Relaxed structures: ScSbSTe2

The amount of Ge in a sheet of ScSbSTe2 was varied, by putting it in place of one Sb atom in cells of 35 and 20 atoms. In each cell the atoms and the in-plane lattice relaxed.

Ge substituting for Sb in a sheet of ScSbSTe2, 14.3% Ge, spin-polarized, relaxed in PBE (VASP):
35
Lattice="8.169 7.0745 0 -10.2112 3.5373 0 0 0 19.9397" pbc="T T F"
S -2.054 1.189 6.707
S -8.169 4.716 6.688
S -4.085 4.717 6.712
S 0 4.715 6.712
S 4.099 4.722 6.707
S 2.04 8.239 6.707
S -2.041 8.254 6.712
Sc -4.111 2.36 7.685
Sc -0.001 2.35 7.669
Sc -6.133 5.9 7.669
Sc -2.042 5.895 7.673
Sc 2.054 5.872 7.685
Sc 6.141 5.918 7.685
Sc 0.007 9.435 7.669
Te -6.155 3.549 9.662
Te -2.041 3.537 9.661
Te 2.046 3.507 9.662
Te -10.187 3.556 9.662
Te -4.085 7.074 9.661
Te 0 7.076 9.661
Te 4.084 7.075 9.661
Sb -2.007 1.173 11.765
Ge -8.169 4.716 11.753
Sb -4.114 4.724 11.759
Sb 0.008 4.687 11.759
Sb 4.061 4.689 11.765
Sb -2.021 8.276 11.759
Sb 2.03 8.287 11.765
Te 0.081 2.314 13.475
Te -4.07 2.36 13.534
Te -6.206 5.847 13.475
Te -2.042 5.895 13.521
Te 2.033 5.907 13.534
Te 6.121 5.881 13.534
Te -0.003 9.525 13.475

Ge substituting for Sb in a sheet of ScSbSTe2, 25% Ge, relaxed in PBE (VASP):
20
Lattice="8.1354 0 0 -4.0677 7.0455 0 0 0 19.9397" pbc="T T F"
S 2.034 1.174 6.673
S 6.102 1.174 6.716
S 0 4.697 6.716
S 4.067 4.697 6.716
Sc 0.009 2.343 7.671
Sc 4.058 2.343 7.671
Sc -2.034 5.882 7.671
Sc 2.034 5.871 7.723
Te 0.028 0.016 9.672
Te 4.04 0.016 9.672
Te -2.034 3.523 9.67
Te 2.034 3.49 9.672
Ge 2.034 1.174 11.749
Sb 6.102 1.178 11.765
Sb -0.004 4.695 11.765
Sb 4.071 4.695 11.765
Te 0.072 2.307 13.47
Te 3.995 2.307 13.47
Te 2.034 5.871 13.549
Te -2.034 5.955 13.47
